Relaxed structures: InGaBi2

Films of InGaBi2 with (001) faces were cut to different thicknesses. Each has the bulk's composition, and bare surfaces. The in-plane lattice was held at the bulk's, and all atoms relaxed.

InGaBi2 (P-4m2), relaxed in PBEsol (GPAW):
{"group": "P-4m2", "cell": {"a": 4.782, "c": 4.783}, "sites": [["Bi", "2g", 0, 0.5, 0.6027], ["Ga", "1a", 0, 0, 0], ["In", "1b", 0.5, 0.5, 0]]}

The (001) surface of InGaBi2 (P-4m2), 4.8 Å film, relaxed in PBEsol (GPAW):
4
Lattice="4.7811 0 0 0 4.7811 0 0 0 16.8206" pbc="T T F"
Bi 0 2.391 6.605
Ga 0 0 8.41
In 2.391 2.391 8.41
Bi 2.391 0 10.215

The (001) surface of InGaBi2 (P-4m2), 9.6 Å film, relaxed in PBEsol (GPAW):
8
Lattice="4.7811 0 0 0 4.7811 0 0 0 21.5965" pbc="T T F"
Bi 0 2.391 6.647
Ga 0 0 8.37
In 2.391 2.391 8.371
Bi 2.391 0 10.263
Bi 0 2.391 11.334
Ga 0 0 13.227
In 2.391 2.391 13.226
Bi 2.391 0 14.949

The (001) surface of InGaBi2 (P-4m2), 14.3 Å film, relaxed in PBEsol (GPAW):
12
Lattice="4.7811 0 0 0 4.7811 0 0 0 26.3725" pbc="T T F"
Bi 0 2.391 6.616
Ga 0 0 8.349
In 2.391 2.391 8.351
Bi 2.391 0 10.236
Bi 0 2.391 11.327
Ga 0 0 13.186
In 2.391 2.391 13.186
Bi 2.391 0 15.046
Bi 0 2.391 16.136
Ga 0 0 18.024
In 2.391 2.391 18.021
Bi 2.391 0 19.757

The (001) surface of InGaBi2 (P-4m2), 19.1 Å film, relaxed in PBEsol (GPAW):
16
Lattice="4.7811 0 0 0 4.7811 0 0 0 31.1485" pbc="T T F"
Bi 0 2.391 6.582
Ga 0 0 8.308
In 2.391 2.391 8.316
Bi 2.391 0 10.206
Bi 0 2.391 11.259
Ga 0 0 13.138
In 2.391 2.391 13.134
Bi 2.391 0 14.98
Bi 0 2.391 16.168
Ga 0 0 18.01
In 2.391 2.391 18.014
Bi 2.391 0 19.89
Bi 0 2.391 20.943
Ga 0 0 22.84
In 2.391 2.391 22.833
Bi 2.391 0 24.567
